Relaxed structures: In2Au4SbBi

In In2Au4SbBi, every Sb atom was replaced by P or As. Each began in the structure of In2Au4SbBi, and the atoms and the lattice relaxed within its symmetry.

In2Au4SbBi (Fmmm), relaxed in r2SCAN:
{"group": "Fmmm", "cell": {"a": 8.118, "b": 8.119, "c": 11.518}, "sites": [["Au", "8e", 0.25, 0.25, 0], ["Au", "8i", 0, 0, 0.2552], ["Bi", "4a", 0, 0, 0], ["In", "8f", 0.25, 0.25, 0.25], ["Sb", "4b", 0, 0, 0.5]]}

In2Au4SbBi (Fmmm), relaxed in HSE06 (doubtful: it relaxed to a cell whose proportions differ from the given one's by over 8%):
{"group": "Fmmm", "cell": {"a": 7.641, "b": 8.628, "c": 11.528}, "sites": [["Au", "8e", 0.25, 0.25, 0], ["Au", "8i", 0, 0, 0.2559], ["Bi", "4a", 0, 0, 0], ["In", "8f", 0.25, 0.25, 0.25], ["Sb", "4b", 0, 0, 0.5]]}

In2Au4SbBi (Fmmm), relaxed in HISS (doubtful: it relaxed to a cell whose proportions differ from the given one's by over 8%):
{"group": "Fmmm", "cell": {"a": 7.642, "b": 8.563, "c": 11.524}, "sites": [["Au", "8e", 0.25, 0.25, 0], ["Au", "8i", 0, 0, 0.2558], ["Bi", "4a", 0, 0, 0], ["In", "8f", 0.25, 0.25, 0.25], ["Sb", "4b", 0, 0, 0.5]]}

In2Au4PBi (I4/mmm), unstable to distortion according to a learned potential, relaxed in r2SCAN:
{"group": "I4/mmm", "cell": {"a": 5.635, "c": 11.218}, "sites": [["Au", "4c", 0, 0.5, 0], ["Au", "4e", 0, 0, 0.2736], ["Bi", "2a", 0, 0, 0], ["In", "4d", 0, 0.5, 0.25], ["P", "2b", 0, 0, 0.5]]}

In2Au4AsBi (I4/mmm), unstable to distortion according to a learned potential, relaxed in r2SCAN:
{"group": "I4/mmm", "cell": {"a": 5.667, "c": 11.34}, "sites": [["As", "2b", 0, 0, 0.5], ["Au", "4c", 0, 0.5, 0], ["Au", "4e", 0, 0, 0.2638], ["Bi", "2a", 0, 0, 0], ["In", "4d", 0, 0.5, 0.25]]}

In2Au4AsBi (Fmmm), held on the lattice of In2Au4SbBi, relaxed in PBEsol:
{"group": "Fmmm", "cell": {"a": 8.039, "b": 8.058, "c": 11.417}, "sites": [["As", "4b", 0, 0, 0.5], ["Au", "8e", 0.25, 0.25, 0], ["Au", "8i", 0, 0, 0.265], ["Bi", "4a", 0, 0, 0], ["In", "8f", 0.25, 0.25, 0.25]]}

In2Au4AsBi (started in Fmmm), held on the lattice of In2Au4SbBi, relaxed in r2SCAN:
{"group": "I4/mmm", "cell": {"a": 5.741, "c": 11.518}, "sites": [["As", "2b", 0, 0, 0.5], ["Au", "4c", 0, 0.5, 0], ["Au", "4e", 0, 0, 0.2643], ["Bi", "2a", 0, 0, 0], ["In", "4d", 0, 0.5, 0.25]]}

In2Au4AsBi (Fmmm), held on the lattice of In2Au4SbBi, relaxed in HSE06 (doubtful: it relaxed to a cell whose proportions differ from the given one's by over 8%):
{"group": "Fmmm", "cell": {"a": 7.651, "b": 8.616, "c": 11.528}, "sites": [["As", "4b", 0, 0, 0.5], ["Au", "8e", 0.25, 0.25, 0], ["Au", "8i", 0, 0, 0.2655], ["Bi", "4a", 0, 0, 0], ["In", "8f", 0.25, 0.25, 0.25]]}

In2Au4AsBi (Fmmm), held on the lattice of In2Au4SbBi, relaxed in HISS (doubtful: it relaxed to a cell whose proportions differ from the given one's by over 8%):
{"group": "Fmmm", "cell": {"a": 7.642, "b": 8.564, "c": 11.524}, "sites": [["As", "4b", 0, 0, 0.5], ["Au", "8e", 0.25, 0.25, 0], ["Au", "8i", 0, 0, 0.2657], ["Bi", "4a", 0, 0, 0], ["In", "8f", 0.25, 0.25, 0.25]]}
